Relaxed structures: Nb3V3Ru2

In Nb3V3Ru2, every Ru atom was replaced by Mn or Fe. Each began in the structure of Nb3V3Ru2, and the atoms and the lattice relaxed within its symmetry.

Nb3V3Ru2 (R3m), relaxed in r2SCAN+rVV10 (VASP):
{"group": "R3m", "cell": {"a": 4.383, "c": 21.527}, "sites": [["Nb", "3a", 0, 0, 0.1231], ["Nb", "3a", 0, 0, 0.6268], ["Nb", "3a", 0, 0, 0.8751], ["Ru", "3a", 0, 0, 0.0015], ["Ru", "3a", 0, 0, 0.4983], ["V", "3a", 0, 0, 0.2519], ["V", "3a", 0, 0, 0.375], ["V", "3a", 0, 0, 0.7484]]}

Nb3V3Fe2 (R3m), relaxed in r2SCAN+rVV10 (VASP):
{"group": "R3m", "cell": {"a": 4.287, "c": 21.072}, "sites": [["Fe", "3a", 0, 0, 0.502], ["Fe", "3a", 0, 0, 0.9983], ["Nb", "3a", 0, 0, 0.1252], ["Nb", "3a", 0, 0, 0.3728], ["Nb", "3a", 0, 0, 0.8773], ["V", "3a", 0, 0, 0.2516], ["V", "3a", 0, 0, 0.6248], ["V", "3a", 0, 0, 0.748]]}

Nb3V3Fe2 (R3m), held on the lattice of Nb3V3Ru2, relaxed in PBE (Quantum ESPRESSO):
{"group": "R3m", "cell": {"a": 4.409, "c": 21.639}, "sites": [["Fe", "3a", 0, 0, 0.5021], ["Fe", "3a", 0, 0, 0.9982], ["Nb", "3a", 0, 0, 0.1252], ["Nb", "3a", 0, 0, 0.3728], ["Nb", "3a", 0, 0, 0.8772], ["V", "3a", 0, 0, 0.2516], ["V", "3a", 0, 0, 0.6247], ["V", "3a", 0, 0, 0.7481]]}
